Relaxed structures: Pd12Au3Sb

One point defect at a time was put into Pd12Au3Sb: Sb-on-Pd antisite (site 1 of 5); Sb-on-Pd antisite (site 3 of 5); H interstitial. The perfect cell has 32 atoms. Its lattice was held, and the atoms relaxed.

A neutral Sb-on-Pd antisite (site 1 of 5) in Pd12Au3Sb (P4/mmm), 32-atom cell, relaxed in r2SCAN:
{"group": "I4/mmm", "cell": {"a": 5.668, "c": 31.257}, "sites": [["Au", "4c", 0, 0.5, 0], ["Au", "8g", 0, 0.5, 0.1248], ["Pd", "2b", 0, 0, 0.5], ["Pd", "4e", 0, 0, 0.1253], ["Pd", "4e", 0, 0, 0.25], ["Pd", "4e", 0, 0, 0.375], ["Pd", "16m", 0.2492, 0.2492, 0.0623], ["Pd", "16m", 0.25, 0.25, 0.1882], ["Sb", "2a", 0, 0, 0], ["Sb", "4d", 0, 0.5, 0.25]]}

A neutral Sb-on-Pd antisite (site 1 of 5) in Pd12Au3Sb (P4/mmm), 32-atom cell, relaxed in PBEsol:
{"group": "I4/mmm", "cell": {"a": 5.604, "c": 31.153}, "sites": [["Au", "4c", 0, 0.5, 0], ["Au", "8g", 0, 0.5, 0.1247], ["Pd", "2b", 0, 0, 0.5], ["Pd", "4e", 0, 0, 0.1252], ["Pd", "4e", 0, 0, 0.25], ["Pd", "4e", 0, 0, 0.3748], ["Pd", "16m", 0.2498, 0.2498, 0.0625], ["Pd", "16m", 0.2499, 0.2499, 0.1879], ["Sb", "2a", 0, 0, 0], ["Sb", "4d", 0, 0.5, 0.25]]}

A neutral Sb-on-Pd antisite (site 3 of 5) in Pd12Au3Sb (P4/mmm), 32-atom cell, relaxed in r2SCAN:
{"group": "I4mm", "cell": {"a": 5.668, "c": 31.257}, "sites": [["Au", "4b", 0, 0.5, 0.1243], ["Au", "4b", 0, 0.5, 0.3757], ["Au", "4b", 0, 0.5, 0.4995], ["Pd", "2a", 0, 0, 0.2507], ["Pd", "2a", 0, 0, 0.3754], ["Pd", "2a", 0, 0, 0.4998], ["Pd", "2a", 0, 0, 0.6244], ["Pd", "2a", 0, 0, 0.7503], ["Pd", "2a", 0, 0, 0.8754], ["Pd", "2a", 0, 0, 0.9992], ["Pd", "8c", 0.2496, 0.2496, 0.0619], ["Pd", "8c", 0.2498, 0.2498, 0.188], ["Pd", "8c", 0.2498, 0.2498, 0.4375], ["Pd", "8c", 0.2499, 0.2499, 0.8126], ["Sb", "2a", 0, 0, 0.1231], ["Sb", "4b", 0, 0.5, 0.2513]]}

A neutral Sb-on-Pd antisite (site 3 of 5) in Pd12Au3Sb (P4/mmm), 32-atom cell, relaxed in PBEsol:
{"group": "I4mm", "cell": {"a": 5.604, "c": 31.153}, "sites": [["Au", "4b", 0, 0.5, 0.124], ["Au", "4b", 0, 0.5, 0.3758], ["Au", "4b", 0, 0.5, 0.4993], ["Pd", "2a", 0, 0, 0.2507], ["Pd", "2a", 0, 0, 0.3756], ["Pd", "2a", 0, 0, 0.4995], ["Pd", "2a", 0, 0, 0.6242], ["Pd", "2a", 0, 0, 0.7507], ["Pd", "2a", 0, 0, 0.8755], ["Pd", "2a", 0, 0, 0.9992], ["Pd", "8c", 0.2495, 0.2495, 0.6879], ["Pd", "8c", 0.2499, 0.2499, 0.4376], ["Pd", "8c", 0.2499, 0.2499, 0.3129], ["Pd", "8c", 0.25, 0.25, 0.0616], ["Sb", "2a", 0, 0, 0.1236], ["Sb", "4b", 0, 0.5, 0.2511]]}

A neutral H interstitial in Pd12Au3Sb (P4/mmm), 32-atom cell, relaxed in r2SCAN:
{"group": "I4mm", "cell": {"a": 5.668, "c": 31.257}, "sites": [["Au", "4b", 0, 0.5, 0.0001], ["Au", "4b", 0, 0.5, 0.1241], ["Au", "4b", 0, 0.5, 0.376], ["H", "2a", 0, 0, 0.819], ["Pd", "2a", 0, 0, 0.0001], ["Pd", "2a", 0, 0, 0.1241], ["Pd", "2a", 0, 0, 0.2494], ["Pd", "2a", 0, 0, 0.3758], ["Pd", "2a", 0, 0, 0.5004], ["Pd", "2a", 0, 0, 0.6239], ["Pd", "2a", 0, 0, 0.7492], ["Pd", "2a", 0, 0, 0.8764], ["Pd", "8c", 0.2483, 0.2483, 0.3117], ["Pd", "8c", 0.2495, 0.2495, 0.4383], ["Pd", "8c", 0.2498, 0.2498, 0.062], ["Pd", "8c", 0.2499, 0.2499, 0.6872], ["Sb", "4b", 0, 0.5, 0.2486]]}

A neutral H interstitial in Pd12Au3Sb (P4/mmm), 32-atom cell, relaxed in PBEsol:
{"group": "I4mm", "cell": {"a": 5.604, "c": 31.153}, "sites": [["Au", "4b", 0, 0.5, 0.0001], ["Au", "4b", 0, 0.5, 0.1239], ["Au", "4b", 0, 0.5, 0.3762], ["H", "2a", 0, 0, 0.8176], ["Pd", "2a", 0, 0, 0.0001], ["Pd", "2a", 0, 0, 0.1239], ["Pd", "2a", 0, 0, 0.2494], ["Pd", "2a", 0, 0, 0.376], ["Pd", "2a", 0, 0, 0.5003], ["Pd", "2a", 0, 0, 0.6238], ["Pd", "2a", 0, 0, 0.7492], ["Pd", "2a", 0, 0, 0.8767], ["Pd", "8c", 0.2482, 0.2482, 0.3122], ["Pd", "8c", 0.2495, 0.2495, 0.4384], ["Pd", "8c", 0.2499, 0.2499, 0.0619], ["Pd", "8c", 0.2499, 0.2499, 0.6869], ["Sb", "4b", 0, 0.5, 0.2488]]}
